Trigonal Cd3Mg3S2Te4 from first principles

Cd3Mg3S2Te4 was derived from Cd3Zn3S2Te4 (P3m1; itself made from CdTe by substitution) by replacing Zn by Mg.

Structure relaxed by PBEsol in the program VASP. Relaxed separately: the hybrid HSE06 (VASP), the machine-learned potential PET-OMat-S and r2SCAN (VASP).

Computing times, on virtual CPUs of a shared AMD EPYC server
Method | k-points | One run
PBEsol (VASP) | 7×7×1 | 2.1 min on 1 CPU
r2SCAN (VASP) | 7×7×1 | 5.3 min on 2 CPUs
r2SCANh (VASP) | 4×4×1 | 2.1 min on 8 CPUs
HSE06 (VASP) | 4×4×1 | 2.1 min on 16 CPUs
PET-OMat-S | n/a | under 1 s on 1 CPU
One run is the wall time to compute the 12-atom cell from scratch, at fixed geometry with those k-points, plus any analysis of its bands, orbitals and charges, which differs between methods. Semilocal runs correct the energies, forces and stresses of HSE06 (VASP) for a coarse k-mesh, and a single run's time leaves them out.

Spin-orbit coupling is left out of the properties listed below, though the crystal holds Te. The formation energy's elemental references include the S8 molecule. The HSE06 k-mesh is coarse, which can put its gap about 0.1 eV off.

Property | Method and value
Band gap (eV) | PBEsol gives 0.39, HSE06 gives 1.27, r2SCAN gives 0.87
Formation energy (eV/atom) | PBEsol gives −0.691, HSE06 gives −0.872, PET-OMat-S gives −0.744
Volume per atom (Å³) | PBEsol gives 30.18, HSE06 gives 30.78, PET-OMat-S gives 31.57, r2SCAN gives 30.77
Bulk modulus (GPa) | PBEsol gives 43, PET-OMat-S gives 39, r2SCAN gives 44
Harmonic-mean electron mass (m_e) | PBEsol gives 0.155
Harmonic-mean hole mass (m_e) | PBEsol gives 0.30
Shear modulus (GPa) | PBEsol gives 13, PET-OMat-S gives 13, r2SCAN gives 14
Debye temperature from elasticity (K) | PBEsol gives 184, PET-OMat-S gives 184, r2SCAN gives 193

In PBEsol the gap is direct; the valence edge is mainly Te p.

At 0 K, PBEsol finds no imaginary vibration at the zone centre.

The crystal is trigonal (P3m1). Its primitive cell in extended XYZ format, in Å:
12
Lattice="4.4067 0 0 -2.2034 3.8163 0 0 0 21.5329" pbc="T T T"
S 0 0 6.351
S 2.203 1.272 17.082
Mg 0 0 10.826
Mg 2.203 1.272 14.658
Mg 0 0 17.589
Cd 2.203 1.272 21.47
Cd 0 0 3.82
Cd 2.203 1.272 6.993
Te 2.203 1.272 2.738
Te 2.203 1.272 9.816
Te 0 0 13.618
Te 0 0 20.385